TiAgAl2 (P4/mmm)

The starting structure is that of TiAl3 (Pm-3m), with 1/3 of the Al replaced by Ag in one ordered arrangement.

PBE: plane-wave DFT (VASP), gave the structure
SevenNet-0: machine-learned potential, relaxed for itself
LDA: plane-wave DFT (GPAW), relaxed for itself

Computing times, on virtual CPUs of a shared server
Method | k-points | One run
PBE (VASP) | 10×10×10 | not given
LDA (GPAW) | 10×10×10 | 64 s on 2 CPUs
r2SCAN (VASP) | 10×10×10 | not given
SevenNet-0 | n/a | under 1 s on 1 CPU
One run is the wall time to compute the 4-atom cell from scratch, at fixed geometry with those k-points, plus any analysis of its bands, orbitals and charges, which differs between methods.

The density of states is a broadened average over interpolated bands, and can be 20% or more from the value at the Fermi level itself. The Fermi velocity is from interpolated bands, which at times puts it 10 to 20% too low.

Property | PBE | SevenNet-0 | LDA
Formation energy (eV/atom) | −0.299 | −0.274 | −0.351
Volume per atom (Å³) | 16.26 | 16.60 | 15.27
Bulk modulus (GPa) | 109 | 88 | n/a
Density of states at E_F (states/eV per atom) | 0.50 | n/a | 0.48
Shear modulus (GPa) | 59 | 25 | n/a
Debye temperature from elasticity (K) | 434 | 289 | n/a
Highest phonon at Γ (cm⁻¹) | 322 | 278 | n/a
Mean Fermi velocity (10⁵ m/s) | 4.5 | n/a | 4.6

It has no band gap in PBE, and the states at the Fermi level are mainly Ti d.

At 0 K, PBE finds no imaginary vibration at the zone centre.

Tetragonal, P4/mmm (No. 123), with a = 4.119 Å, c = 3.834 Å
Al 2e (0, 1/2, 1/2)
Ti 1a (0, 0, 0)
Ag 1c (1/2, 1/2, 0)